Relaxed structures: AlP

Biaxial strain was applied to AlP in the (0001) plane. Positive strain is tensile. The atoms and the rest of the lattice relaxed, so that the only stress is the imposed one.

AlP (P63/mmc), -0.5% biaxial strain in the (0001) plane, relaxed in PBEsol (VASP):
{"group": "P6_3/mmc", "cell": {"a": 3.552, "c": 5.772}, "sites": [["Al", "2a", 0, 0, 0], ["P", "2c", "1/3", "2/3", 0.25]]}

AlP (P63/mmc), +0.5% biaxial strain in the (0001) plane, relaxed in PBEsol (VASP):
{"group": "P6_3/mmc", "cell": {"a": 3.588, "c": 5.742}, "sites": [["Al", "2a", 0, 0, 0], ["P", "2c", "1/3", "2/3", 0.25]]}

AlP (P63/mmc), +1% biaxial strain in the (0001) plane, relaxed in PBEsol (VASP):
{"group": "P6_3/mmc", "cell": {"a": 3.606, "c": 5.721}, "sites": [["Al", "2a", 0, 0, 0], ["P", "2c", "1/3", "2/3", 0.25]]}

AlP (P63/mmc), +1% biaxial strain in the (0001) plane, other dimensions held, relaxed in PBEsol (VASP):
{"group": "P6_3/mmc", "cell": {"a": 3.606, "c": 5.758}, "sites": [["Al", "2a", 0, 0, 0], ["P", "2c", "1/3", "2/3", 0.25]]}
